Relaxed structures: C7H8Cl2O4

Hydrostatic pressure was applied to C7H8Cl2O4. The atoms and the lattice relaxed at each pressure.

C7H8Cl2O4 (C2), relaxed in HSE06+D3 (VASP):
{"group": "C2", "cell": {"a": 14.172, "b": 8.931, "c": 9.801, "beta": 129.78}, "sites": [["C", "2a", 0, 0.1843, 0], ["C", "2b", 0, 0.8854, 0.5], ["C", "4c", 0.0082, 0.9389, 0.9292], ["C", "4c", 0.0152, 0.6395, 0.5908], ["C", "4c", 0.0936, 0.5891, 0.4237], ["C", "4c", 0.1031, 0.979, 0.5387], ["C", "4c", 0.1139, 0.2785, 0.0864], ["C", "4c", 0.1377, 0.8897, 0.0116], ["Cl", "4c", 0.1274, 0.3986, 0.4805], ["Cl", "4c", 0.1566, 0.6961, 0.0519], ["H", "4c", 0.055, 0.8634, 0.1818], ["H", "4c", 0.068, 0.0539, 0.4276], ["H", "4c", 0.091, 0.5644, 0.6869], ["H", "4c", 0.1055, 0.344, 0.9852], ["H", "4c", 0.1244, 0.3548, 0.182], ["H", "4c", 0.1428, 0.0462, 0.6569], ["H", "4c", 0.1742, 0.9088, 0.56], ["H", "4c", 0.1953, 0.2088, 0.1531], ["O", "4c", 0.0174, 0.0863, 0.1305], ["O", "4c", 0.0491, 0.7869, 0.648], ["O", "4c", 0.1498, 0.6629, 0.3965], ["O", "4c", 0.2196, 0.967, 0.0493]]}

C7H8Cl2O4 (C2), relaxed in rVV10 (our DFT code):
{"group": "C2", "cell": {"a": 14.129, "b": 8.859, "c": 9.694, "beta": 130.4}, "sites": [["C", "2a", 0, 0.1884, 0], ["C", "2b", 0, 0.8878, 0.5], ["C", "4c", 0.0067, 0.9374, 0.9262], ["C", "4c", 0.0167, 0.6363, 0.5937], ["C", "4c", 0.0943, 0.588, 0.4219], ["C", "4c", 0.1032, 0.982, 0.5351], ["C", "4c", 0.1159, 0.2831, 0.0864], ["C", "4c", 0.1386, 0.8887, 0.0108], ["Cl", "4c", 0.1305, 0.3895, 0.4835], ["Cl", "4c", 0.1566, 0.6866, 0.0517], ["H", "4c", 0.0582, 0.8602, 0.1869], ["H", "4c", 0.0646, 0.0591, 0.4211], ["H", "4c", 0.0932, 0.5588, 0.6914], ["H", "4c", 0.1046, 0.3507, 0.9817], ["H", "4c", 0.1297, 0.3595, 0.1871], ["H", "4c", 0.1473, 0.0495, 0.6579], ["H", "4c", 0.1734, 0.9107, 0.5522], ["H", "4c", 0.1982, 0.2118, 0.1516], ["O", "4c", 0.0214, 0.0876, 0.1375], ["O", "4c", 0.0545, 0.7863, 0.6549], ["O", "4c", 0.1511, 0.6622, 0.3946], ["O", "4c", 0.2227, 0.9656, 0.0517]]}

C7H8Cl2O4 (C2), relaxed in r2SCAN+D3(BJ) (our DFT code):
{"group": "C2", "cell": {"a": 14.202, "b": 8.923, "c": 9.695, "beta": 130.3}, "sites": [["C", "2a", 0, 0.1855, 0], ["C", "2b", 0, 0.8853, 0.5], ["C", "4c", 0.0061, 0.9395, 0.9261], ["C", "4c", 0.0152, 0.6389, 0.5922], ["C", "4c", 0.0958, 0.5913, 0.4265], ["C", "4c", 0.1033, 0.9785, 0.539], ["C", "4c", 0.1143, 0.2794, 0.086], ["C", "4c", 0.1358, 0.8912, 0.0076], ["Cl", "4c", 0.1325, 0.3976, 0.4903], ["Cl", "4c", 0.1544, 0.6936, 0.0505], ["H", "4c", 0.0583, 0.8632, 0.1858], ["H", "4c", 0.0669, 0.0551, 0.4271], ["H", "4c", 0.0902, 0.5623, 0.6899], ["H", "4c", 0.1039, 0.345, 0.9821], ["H", "4c", 0.1266, 0.3555, 0.1844], ["H", "4c", 0.1453, 0.044, 0.661], ["H", "4c", 0.1731, 0.9079, 0.5576], ["H", "4c", 0.1957, 0.209, 0.1524], ["O", "4c", 0.0208, 0.087, 0.1354], ["O", "4c", 0.051, 0.7862, 0.6519], ["O", "4c", 0.1518, 0.6643, 0.3995], ["O", "4c", 0.2174, 0.9669, 0.0438]]}

C7H8Cl2O4 (C2), relaxed in r2SCAN+D3(BJ)-ATM (our DFT code):
{"group": "C2", "cell": {"a": 14.227, "b": 8.966, "c": 9.721, "beta": 130.19}, "sites": [["C", "2a", 0, 0.1834, 0], ["C", "2b", 0, 0.8864, 0.5], ["C", "4c", 0.0065, 0.9385, 0.9267], ["C", "4c", 0.0148, 0.6412, 0.5917], ["C", "4c", 0.096, 0.5939, 0.4272], ["C", "4c", 0.1032, 0.9791, 0.5393], ["C", "4c", 0.1142, 0.2767, 0.0868], ["C", "4c", 0.1359, 0.8903, 0.0083], ["Cl", "4c", 0.1328, 0.4012, 0.4909], ["Cl", "4c", 0.154, 0.6934, 0.0499], ["H", "4c", 0.0576, 0.8628, 0.1849], ["H", "4c", 0.0673, 0.0552, 0.4278], ["H", "4c", 0.0895, 0.5648, 0.6891], ["H", "4c", 0.1045, 0.3427, 0.9841], ["H", "4c", 0.1261, 0.3519, 0.185], ["H", "4c", 0.1446, 0.0444, 0.6606], ["H", "4c", 0.1731, 0.9089, 0.5584], ["H", "4c", 0.1952, 0.2066, 0.153], ["O", "4c", 0.0199, 0.0854, 0.1343], ["O", "4c", 0.0505, 0.7877, 0.6512], ["O", "4c", 0.152, 0.6667, 0.4004], ["O", "4c", 0.2176, 0.9655, 0.0451]]}

C7H8Cl2O4 (C2), at 2 GPa, relaxed in rVV10 (our DFT code):
{"group": "C2", "cell": {"a": 13.761, "b": 8.616, "c": 9.339, "beta": 131.25}, "sites": [["C", "2a", 0, 0.1986, 0], ["C", "2b", 0, 0.8834, 0.5], ["C", "4c", 0.0024, 0.9411, 0.9191], ["C", "4c", 0.0186, 0.6254, 0.5983], ["C", "4c", 0.0955, 0.5755, 0.4195], ["C", "4c", 0.1048, 0.9804, 0.534], ["C", "4c", 0.118, 0.2956, 0.0808], ["C", "4c", 0.1373, 0.8913, 0.0034], ["Cl", "4c", 0.1313, 0.3723, 0.4834], ["Cl", "4c", 0.1577, 0.6866, 0.0549], ["H", "4c", 0.0616, 0.0616, 0.4157], ["H", "4c", 0.067, 0.8611, 0.1977], ["H", "4c", 0.0981, 0.5454, 0.7006], ["H", "4c", 0.1015, 0.3589, 0.9644], ["H", "4c", 0.1347, 0.3797, 0.1829], ["H", "4c", 0.1536, 0.0477, 0.6647], ["H", "4c", 0.1754, 0.9082, 0.5465], ["H", "4c", 0.204, 0.2235, 0.1506], ["O", "4c", 0.0296, 0.0953, 0.1484], ["O", "4c", 0.0587, 0.7793, 0.6626], ["O", "4c", 0.1548, 0.651, 0.3926], ["O", "4c", 0.2228, 0.9706, 0.0416]]}

C7H8Cl2O4 (C2), at 2 GPa, relaxed in r2SCAN+D3(BJ) (our DFT code):
{"group": "C2", "cell": {"a": 13.791, "b": 8.581, "c": 9.306, "beta": 131.26}, "sites": [["C", "2a", 0, 0.1994, 0], ["C", "2b", 0, 0.8795, 0.5], ["C", "4c", 0.0015, 0.944, 0.9185], ["C", "4c", 0.0179, 0.6239, 0.5977], ["C", "4c", 0.096, 0.5744, 0.4217], ["C", "4c", 0.1042, 0.9765, 0.5347], ["C", "4c", 0.1166, 0.297, 0.079], ["C", "4c", 0.1347, 0.8946, 0.0001], ["Cl", "4c", 0.1329, 0.3741, 0.4885], ["Cl", "4c", 0.1568, 0.6925, 0.0549], ["H", "4c", 0.0615, 0.0589, 0.4181], ["H", "4c", 0.0676, 0.8638, 0.1973], ["H", "4c", 0.0965, 0.544, 0.6998], ["H", "4c", 0.0994, 0.3587, 0.9618], ["H", "4c", 0.1326, 0.3819, 0.1794], ["H", "4c", 0.1532, 0.0416, 0.6665], ["H", "4c", 0.1732, 0.9044, 0.545], ["H", "4c", 0.2022, 0.2256, 0.1494], ["O", "4c", 0.0303, 0.0969, 0.1478], ["O", "4c", 0.0571, 0.7767, 0.6608], ["O", "4c", 0.1536, 0.6495, 0.3931], ["O", "4c", 0.2179, 0.9735, 0.0336]]}

C7H8Cl2O4 (C2), at 2 GPa, relaxed in r2SCAN+D3(BJ)-ATM (our DFT code):
{"group": "C2", "cell": {"a": 13.811, "b": 8.598, "c": 9.319, "beta": 131.22}, "sites": [["C", "2a", 0, 0.1988, 0], ["C", "2b", 0, 0.8796, 0.5], ["C", "4c", 0.0018, 0.944, 0.9189], ["C", "4c", 0.0178, 0.6245, 0.5975], ["C", "4c", 0.0957, 0.575, 0.4215], ["C", "4c", 0.1044, 0.9764, 0.5358], ["C", "4c", 0.1164, 0.2962, 0.0795], ["C", "4c", 0.1349, 0.8947, 0.0008], ["Cl", "4c", 0.133, 0.3751, 0.4888], ["Cl", "4c", 0.1568, 0.6928, 0.0547], ["H", "4c", 0.0623, 0.0587, 0.4196], ["H", "4c", 0.067, 0.8639, 0.1968], ["H", "4c", 0.0962, 0.5446, 0.6996], ["H", "4c", 0.0999, 0.3579, 0.963], ["H", "4c", 0.132, 0.381, 0.1794], ["H", "4c", 0.1532, 0.0412, 0.6673], ["H", "4c", 0.1736, 0.9043, 0.5467], ["H", "4c", 0.202, 0.2249, 0.1504], ["O", "4c", 0.0296, 0.0967, 0.1471], ["O", "4c", 0.0566, 0.777, 0.6605], ["O", "4c", 0.1534, 0.65, 0.3931], ["O", "4c", 0.2179, 0.9735, 0.0341]]}

C7H8Cl2O4 (C2), at 4 GPa, relaxed in HSE06+D3 (VASP):
{"group": "C2", "cell": {"a": 13.562, "b": 8.458, "c": 9.171, "beta": 131.75}, "sites": [["C", "2a", 0, 0.2027, 0], ["C", "2b", 0, 0.877, 0.5], ["C", "4c", 0, 0.9448, 0.9163], ["C", "4c", 0.019, 0.6186, 0.5994], ["C", "4c", 0.0957, 0.567, 0.4197], ["C", "4c", 0.1051, 0.9762, 0.5347], ["C", "4c", 0.1176, 0.3019, 0.0762], ["C", "4c", 0.1352, 0.8947, 0.9988], ["Cl", "4c", 0.1317, 0.3682, 0.4837], ["Cl", "4c", 0.1607, 0.6956, 0.0591], ["H", "4c", 0.0599, 0.0601, 0.4158], ["H", "4c", 0.0713, 0.8632, 0.2015], ["H", "4c", 0.0984, 0.3609, 0.9542], ["H", "4c", 0.1002, 0.5382, 0.7043], ["H", "4c", 0.1342, 0.3909, 0.1758], ["H", "4c", 0.1559, 0.0417, 0.6695], ["H", "4c", 0.1754, 0.9045, 0.5442], ["H", "4c", 0.2059, 0.2309, 0.15], ["O", "4c", 0.0336, 0.0995, 0.1513], ["O", "4c", 0.0587, 0.7734, 0.663], ["O", "4c", 0.1548, 0.6447, 0.392], ["O", "4c", 0.2188, 0.9769, 0.0305]]}

C7H8Cl2O4 (C2), at 4 GPa, relaxed in rVV10 (our DFT code):
{"group": "C2", "cell": {"a": 13.578, "b": 8.478, "c": 9.177, "beta": 132.11}, "sites": [["C", "2a", 0, 0.2054, 0], ["C", "2b", 0, 0.8787, 0.5], ["C", "4c", 0.0016, 0.9443, 0.086], ["C", "4c", 0.0206, 0.6173, 0.6013], ["C", "4c", 0.0944, 0.5677, 0.416], ["C", "4c", 0.1042, 0.9775, 0.5298], ["C", "4c", 0.1185, 0.304, 0.0747], ["C", "4c", 0.1348, 0.8947, 0.9965], ["Cl", "4c", 0.1324, 0.363, 0.4843], ["Cl", "4c", 0.1596, 0.6898, 0.0581], ["H", "4c", 0.0561, 0.0626, 0.4097], ["H", "4c", 0.0744, 0.8622, 0.2043], ["H", "4c", 0.0967, 0.3646, 0.9505], ["H", "4c", 0.1022, 0.5355, 0.7058], ["H", "4c", 0.1379, 0.3924, 0.1781], ["H", "4c", 0.1589, 0.043, 0.6669], ["H", "4c", 0.1729, 0.9053, 0.5346], ["H", "4c", 0.207, 0.2319, 0.1462], ["O", "4c", 0.0374, 0.1004, 0.1564], ["O", "4c", 0.0637, 0.7733, 0.6678], ["O", "4c", 0.153, 0.6441, 0.3858], ["O", "4c", 0.2198, 0.9762, 0.03]]}

C7H8Cl2O4 (C2), at 4 GPa, relaxed in r2SCAN+D3(BJ) (our DFT code):
{"group": "C2", "cell": {"a": 13.566, "b": 8.447, "c": 9.116, "beta": 132.02}, "sites": [["C", "2a", 0, 0.2047, 0], ["C", "2b", 0, 0.8764, 0.5], ["C", "4c", 0.0019, 0.946, 0.0864], ["C", "4c", 0.0198, 0.6173, 0.6009], ["C", "4c", 0.0956, 0.5679, 0.4186], ["C", "4c", 0.1045, 0.9752, 0.5323], ["C", "4c", 0.1176, 0.3037, 0.0745], ["C", "4c", 0.1333, 0.8966, 0.9948], ["Cl", "4c", 0.134, 0.3657, 0.4883], ["Cl", "4c", 0.1583, 0.6936, 0.0572], ["H", "4c", 0.0576, 0.061, 0.4138], ["H", "4c", 0.0741, 0.8637, 0.204], ["H", "4c", 0.0962, 0.3632, 0.9501], ["H", "4c", 0.1005, 0.5356, 0.7058], ["H", "4c", 0.1356, 0.3927, 0.1761], ["H", "4c", 0.1585, 0.0388, 0.6703], ["H", "4c", 0.1727, 0.9033, 0.5369], ["H", "4c", 0.2059, 0.2323, 0.1474], ["O", "4c", 0.0367, 0.101, 0.1551], ["O", "4c", 0.0614, 0.7721, 0.6661], ["O", "4c", 0.1538, 0.6441, 0.3889], ["O", "4c", 0.2167, 0.9774, 0.0254]]}

C7H8Cl2O4 (C2), at 4 GPa, relaxed in r2SCAN+D3(BJ)-ATM (our DFT code):
{"group": "C2", "cell": {"a": 13.587, "b": 8.453, "c": 9.113, "beta": 131.83}, "sites": [["C", "2a", 0, 0.2045, 0], ["C", "2b", 0, 0.8766, 0.5], ["C", "4c", 0.0015, 0.9459, 0.0861], ["C", "4c", 0.0194, 0.6176, 0.6006], ["C", "4c", 0.0958, 0.568, 0.4188], ["C", "4c", 0.1048, 0.9752, 0.5334], ["C", "4c", 0.1172, 0.3035, 0.0746], ["C", "4c", 0.1334, 0.8966, 0.9951], ["Cl", "4c", 0.1341, 0.366, 0.4887], ["Cl", "4c", 0.1584, 0.6937, 0.0572], ["H", "4c", 0.0589, 0.061, 0.4154], ["H", "4c", 0.0732, 0.8637, 0.2035], ["H", "4c", 0.0964, 0.3628, 0.9506], ["H", "4c", 0.0997, 0.5361, 0.7054], ["H", "4c", 0.1348, 0.3925, 0.1758], ["H", "4c", 0.1579, 0.0386, 0.6711], ["H", "4c", 0.173, 0.9031, 0.5387], ["H", "4c", 0.2053, 0.2321, 0.1476], ["O", "4c", 0.036, 0.1008, 0.1546], ["O", "4c", 0.0603, 0.7724, 0.6656], ["O", "4c", 0.1538, 0.6442, 0.3889], ["O", "4c", 0.2166, 0.9775, 0.0259]]}

C7H8Cl2O4 (C2), at 8 GPa, relaxed in HSE06+D3 (VASP):
{"group": "C2", "cell": {"a": 13.164, "b": 8.247, "c": 8.907, "beta": 131.99}, "sites": [["C", "2a", 0, 0.7899, 0], ["C", "2b", 0, 0.1274, 0.5], ["C", "4c", 0.0052, 0.0534, 0.9196], ["C", "4c", 0.0212, 0.3912, 0.4389], ["C", "4c", 0.0955, 0.442, 0.7748], ["C", "4c", 0.1048, 0.0254, 0.6789], ["C", "4c", 0.1176, 0.6884, 0.167], ["C", "4c", 0.132, 0.1023, 0.274], ["Cl", "4c", 0.135, 0.6432, 0.7831], ["Cl", "4c", 0.1631, 0.3026, 0.2638], ["H", "4c", 0.054, 0.9388, 0.701], ["H", "4c", 0.08, 0.1385, 0.9496], ["H", "4c", 0.0912, 0.6308, 0.2465], ["H", "4c", 0.1046, 0.4746, 0.4973], ["H", "4c", 0.1378, 0.5949, 0.1045], ["H", "4c", 0.16, 0.9592, 0.6483], ["H", "4c", 0.1749, 0.0976, 0.8142], ["H", "4c", 0.2088, 0.7598, 0.2753], ["O", "4c", 0.0437, 0.8955, 0.9254], ["O", "4c", 0.0641, 0.2332, 0.4582], ["O", "4c", 0.1537, 0.362, 0.9232], ["O", "4c", 0.2147, 0.016, 0.4125]]}

C7H8Cl2O4 (C2), at 8 GPa, relaxed in rVV10 (our DFT code):
{"group": "C2", "cell": {"a": 13.111, "b": 8.301, "c": 8.947, "beta": 132.04}, "sites": [["C", "2a", 0, 0.7879, 0], ["C", "2b", 0, 0.1268, 0.5], ["C", "4c", 0.0078, 0.0533, 0.9218], ["C", "4c", 0.0225, 0.3926, 0.44], ["C", "4c", 0.0949, 0.4411, 0.7758], ["C", "4c", 0.1041, 0.0255, 0.681], ["C", "4c", 0.1173, 0.6871, 0.171], ["C", "4c", 0.1302, 0.1005, 0.275], ["Cl", "4c", 0.1355, 0.6471, 0.7838], ["Cl", "4c", 0.1627, 0.3052, 0.263], ["H", "4c", 0.0509, 0.9385, 0.6993], ["H", "4c", 0.0841, 0.1388, 0.9552], ["H", "4c", 0.087, 0.6284, 0.2454], ["H", "4c", 0.1065, 0.4768, 0.4995], ["H", "4c", 0.141, 0.5943, 0.1117], ["H", "4c", 0.1621, 0.9588, 0.6544], ["H", "4c", 0.1737, 0.0976, 0.8174], ["H", "4c", 0.2086, 0.7589, 0.2827], ["O", "4c", 0.0498, 0.8948, 0.9316], ["O", "4c", 0.0685, 0.234, 0.4628], ["O", "4c", 0.1531, 0.3624, 0.925], ["O", "4c", 0.2133, 0.0152, 0.4146]]}

C7H8Cl2O4 (C2), at 8 GPa, relaxed in r2SCAN+D3(BJ) (our DFT code):
{"group": "C2", "cell": {"a": 13.065, "b": 8.258, "c": 8.886, "beta": 131.86}, "sites": [["C", "2a", 0, 0.789, 0], ["C", "2b", 0, 0.1278, 0.5], ["C", "4c", 0.0077, 0.0526, 0.9217], ["C", "4c", 0.0221, 0.3916, 0.4394], ["C", "4c", 0.0952, 0.4405, 0.7755], ["C", "4c", 0.1043, 0.0263, 0.6801], ["C", "4c", 0.117, 0.6877, 0.1694], ["C", "4c", 0.1295, 0.1003, 0.2741], ["Cl", "4c", 0.1357, 0.6448, 0.7826], ["Cl", "4c", 0.1609, 0.3039, 0.2619], ["H", "4c", 0.0519, 0.9391, 0.699], ["H", "4c", 0.0835, 0.1381, 0.9546], ["H", "4c", 0.0872, 0.6287, 0.2442], ["H", "4c", 0.1054, 0.4759, 0.4978], ["H", "4c", 0.1396, 0.5954, 0.1085], ["H", "4c", 0.1618, 0.9607, 0.6522], ["H", "4c", 0.1733, 0.0984, 0.8158], ["H", "4c", 0.2079, 0.7591, 0.2804], ["O", "4c", 0.0481, 0.8949, 0.9303], ["O", "4c", 0.0666, 0.234, 0.4608], ["O", "4c", 0.1534, 0.3622, 0.9241], ["O", "4c", 0.2119, 0.0156, 0.4133]]}

C7H8Cl2O4 (C2), at 8 GPa, relaxed in r2SCAN+D3(BJ)-ATM (our DFT code):
{"group": "C2", "cell": {"a": 13.088, "b": 8.268, "c": 8.893, "beta": 131.86}, "sites": [["C", "2a", 0, 0.7894, 0], ["C", "2b", 0, 0.1274, 0.5], ["C", "4c", 0.0074, 0.0527, 0.9214], ["C", "4c", 0.0219, 0.391, 0.4392], ["C", "4c", 0.0954, 0.4399, 0.7754], ["C", "4c", 0.1044, 0.0261, 0.6799], ["C", "4c", 0.1172, 0.6883, 0.1689], ["C", "4c", 0.1297, 0.1007, 0.274], ["Cl", "4c", 0.1356, 0.6442, 0.7824], ["Cl", "4c", 0.1606, 0.3044, 0.2616], ["H", "4c", 0.0524, 0.9389, 0.6993], ["H", "4c", 0.083, 0.138, 0.954], ["H", "4c", 0.0882, 0.6299, 0.2449], ["H", "4c", 0.1051, 0.475, 0.4975], ["H", "4c", 0.1391, 0.5957, 0.1075], ["H", "4c", 0.1617, 0.9607, 0.6517], ["H", "4c", 0.1734, 0.0982, 0.8154], ["H", "4c", 0.2082, 0.7596, 0.2789], ["O", "4c", 0.0474, 0.8952, 0.9293], ["O", "4c", 0.0662, 0.2334, 0.4603], ["O", "4c", 0.1537, 0.3617, 0.9239], ["O", "4c", 0.2123, 0.0162, 0.413]]}
